Relaxed structures: YSc4N5

The amount of Ti in YSc4N5 was varied, by putting it in place of one Sc atom (site 1 of 2) in cells of 20 and 10 atoms. In each cell the atoms and the lattice relaxed.

Ti substituting for Sc (site 1 of 2) in YSc4N5 (Immm), 12.5% Ti, relaxed in r2SCAN (VASP):
20
Lattice="-4.5817 3.2087 0 4.583 3.2105 0 2.2908 -1.6043 -8.0632" pbc="T T T"
Y -2.291 1.604 -8.056
Sc 0 0 -6.394
Sc 0.001 3.21 -6.396
N 2.292 0.052 -6.278
N 2.291 3.158 -6.278
Sc -2.291 1.604 -4.795
N 0.066 1.606 -4.845
Ti 2.291 1.605 -4.828
N 4.517 1.605 -4.845
Sc 0 0 -3.261
Sc 0.001 3.21 -3.262
N 2.291 3.167 -3.278
N -2.29 3.252 -3.278
Sc -2.291 1.604 -1.654
N -0.009 1.6 -1.719
Sc 2.291 1.605 -1.678
N 0.01 4.819 -1.719
N -2.295 3.204 -0.001
Y 0.001 3.21 -0.004
N 2.296 3.216 -0.001

Ti substituting for Sc (site 1 of 2) in YSc4N5 (Immm), 12.5% Ti, relaxed in PBEsol (VASP):
20
Lattice="-4.5451 3.1817 0 4.5462 3.1834 0 2.2725 -1.5909 -7.9967" pbc="T T T"
Y -2.273 1.591 -7.988
Sc 0 0 -6.343
Sc 0.001 3.183 -6.345
N 2.273 0.051 -6.228
N 2.273 3.132 -6.228
Sc -2.273 1.591 -4.756
N 0.065 1.592 -4.804
Ti 2.273 1.592 -4.785
N 4.481 1.591 -4.804
N 2.273 3.14 -3.25
N -2.272 3.225 -3.25
Sc 0 0 -3.235
Sc 0.001 3.183 -3.237
N -0.008 1.587 -1.706
Sc 2.273 1.592 -1.661
N 0.009 4.778 -1.706
Sc -2.273 1.591 -1.643
N -2.276 3.177 0
Y 0.001 3.183 -0.003
N 2.277 3.188 0

Ti substituting for Sc (site 1 of 2) in YSc4N5 (Immm), 12.5% Ti, relaxed in PBE (SIESTA):
20
Lattice="-4.5951 3.2163 0 4.5962 3.2179 0 2.2976 -1.6082 -8.0819" pbc="T T T"
Y -2.298 1.608 -8.076
Sc 0 0 -6.407
Sc 0.001 3.217 -6.41
N 2.299 0.051 -6.291
N 2.298 3.167 -6.291
N 0.064 1.61 -4.856
N 4.532 1.608 -4.856
Sc -2.298 1.608 -4.805
Ti 2.298 1.609 -4.839
Sc 0 0 -3.269
Sc 0.001 3.217 -3.27
N 2.298 3.176 -3.283
N -2.297 3.258 -3.283
Sc -2.298 1.608 -1.659
N -0.008 1.604 -1.727
Sc 2.298 1.609 -1.684
N 0.009 4.83 -1.727
N -2.301 3.211 0.001
Y 0.001 3.217 -0.004
N 2.302 3.223 0.001

Ti substituting for Sc (site 1 of 2) in YSc4N5 (Immm), 25% Ti, relaxed in r2SCAN (VASP):
10
Lattice="0 -3.1809 0 -4.5542 0 0 2.2771 1.5904 -8.0288" pbc="T T T"
Y -2.277 -1.59 -8.012
Sc 0 0 -6.363
N -2.277 0 -6.219
Ti -2.277 -1.59 -4.79
N 0 -1.59 -4.823
N -2.277 0 -3.299
Sc 0 0 -3.253
Sc -2.277 -1.59 -1.67
N 0 -1.59 -1.714
N -2.277 0 -0.002

Ti substituting for Sc (site 1 of 2) in YSc4N5 (Immm), 25% Ti, relaxed in PBEsol (VASP):
10
Lattice="0 -3.1544 0 -4.5164 0 0 2.2582 1.5772 -7.9634" pbc="T T T"
Y -2.258 -1.577 -7.947
Sc 0 0 -6.313
N -2.258 0 -6.167
N 0 -1.577 -4.783
Ti -2.258 -1.577 -4.75
N -2.258 0 -3.272
Sc 0 0 -3.227
Sc -2.258 -1.577 -1.655
N 0 -1.577 -1.701
N -2.258 0 -0.002

Ti substituting for Sc (site 1 of 2) in YSc4N5 (Immm), 25% Ti, relaxed in PBE (SIESTA):
10
Lattice="0 -3.1892 0 -4.5664 0 0 2.2832 1.5946 -8.0477" pbc="T T T"
Y -2.283 -1.595 -8.032
Sc 0 0 -6.377
N -2.283 0 -6.233
Ti -2.283 -1.595 -4.801
N 0 -1.595 -4.834
N -2.283 0 -3.303
Sc 0 0 -3.26
Sc -2.283 -1.595 -1.674
N 0 -1.595 -1.723
N -2.283 0 -0.001
